Relaxed structures: Rb2SeCl6

In Rb2SeCl6, every Se atom was replaced by S or Sn. Each began in the structure of Rb2SeCl6, and the atoms and the lattice relaxed within its symmetry.

Rb2SeCl6 (Fm-3m), relaxed in LDA (VASP):
{"group": "Fm-3m", "cell": {"a": 9.659}, "sites": [["Cl", "24e", 0, 0, 0.2473], ["Rb", "8c", 0.25, 0.25, 0.25], ["Se", "4a", 0, 0, 0]]}

Rb2SeCl6 (Fm-3m), relaxed in r2SCAN+SOC (our DFT code):
{"group": "Fm-3m", "cell": {"a": 10.079}, "sites": [["Cl", "24e", 0, 0, 0.2399], ["Rb", "8c", 0.25, 0.25, 0.25], ["Se", "4a", 0, 0, 0]]}

Rb2SCl6 (Fm-3m), relaxed in PBEsol (our DFT code):
{"group": "Fm-3m", "cell": {"a": 9.845}, "sites": [["Cl", "24e", 0, 0, 0.235], ["Rb", "8c", 0.25, 0.25, 0.25], ["S", "4a", 0, 0, 0]]}

Rb2SCl6 (Fm-3m), relaxed in LDA (VASP):
{"group": "Fm-3m", "cell": {"a": 9.53}, "sites": [["Cl", "24e", 0, 0, 0.2415], ["Rb", "8c", 0.25, 0.25, 0.25], ["S", "4a", 0, 0, 0]]}

Rb2SCl6 (Fm-3m), relaxed in r2SCAN+SOC (our DFT code):
{"group": "Fm-3m", "cell": {"a": 9.952}, "sites": [["Cl", "24e", 0, 0, 0.2346], ["Rb", "8c", 0.25, 0.25, 0.25], ["S", "4a", 0, 0, 0]]}

Rb2SnCl6 (Fm-3m), relaxed in LDA (VASP):
{"group": "Fm-3m", "cell": {"a": 9.776}, "sites": [["Cl", "24e", 0, 0, 0.2486], ["Rb", "8c", 0.25, 0.25, 0.25], ["Sn", "4a", 0, 0, 0]]}

Rb2SnCl6 (Fm-3m), relaxed in r2SCAN+SOC (our DFT code):
{"group": "Fm-3m", "cell": {"a": 10.179}, "sites": [["Cl", "24e", 0, 0, 0.2405], ["Rb", "8c", 0.25, 0.25, 0.25], ["Sn", "4a", 0, 0, 0]]}

Rb2SCl6 (Fm-3m), held on the lattice of Rb2SeCl6, relaxed in r2SCAN (our DFT code):
{"group": "Fm-3m", "cell": {"a": 10.079}, "sites": [["Cl", "24e", 0, 0, 0.232], ["Rb", "8c", 0.25, 0.25, 0.25], ["S", "4a", 0, 0, 0]]}

Rb2SCl6 (Fm-3m), held on the lattice of Rb2SeCl6, relaxed in PBEsol (our DFT code):
{"group": "Fm-3m", "cell": {"a": 9.981}, "sites": [["Cl", "24e", 0, 0, 0.2322], ["Rb", "8c", 0.25, 0.25, 0.25], ["S", "4a", 0, 0, 0]]}

Rb2SCl6 (Fm-3m), held on the lattice of Rb2SeCl6, relaxed in LDA (VASP):
{"group": "Fm-3m", "cell": {"a": 9.66}, "sites": [["Cl", "24e", 0, 0, 0.2388], ["Rb", "8c", 0.25, 0.25, 0.25], ["S", "4a", 0, 0, 0]]}

Rb2SCl6 (Fm-3m), held on the lattice of Rb2SeCl6, relaxed in r2SCAN+SOC (our DFT code):
{"group": "Fm-3m", "cell": {"a": 10.079}, "sites": [["Cl", "24e", 0, 0, 0.232], ["Rb", "8c", 0.25, 0.25, 0.25], ["S", "4a", 0, 0, 0]]}
